Relaxed structures: NiFe

In NiFe, every Fe atom was replaced by Mn or Ru. Each began in the structure of NiFe, and the atoms and the lattice relaxed within its symmetry.

NiFe (P4/mmm), spin-polarized, relaxed in LDA (SIESTA):
{"group": "P4/mmm", "cell": {"a": 2.44, "c": 3.489}, "sites": [["Fe", "1d", 0.5, 0.5, 0.5], ["Ni", "1a", 0, 0, 0]]}

NiRu (P4/mmm), held on the lattice of NiFe, spin-polarized, relaxed in PBEsol (VASP):
{"group": "P4/mmm", "cell": {"a": 2.474, "c": 3.524}, "sites": [["Ni", "1a", 0, 0, 0], ["Ru", "1d", 0.5, 0.5, 0.5]]}
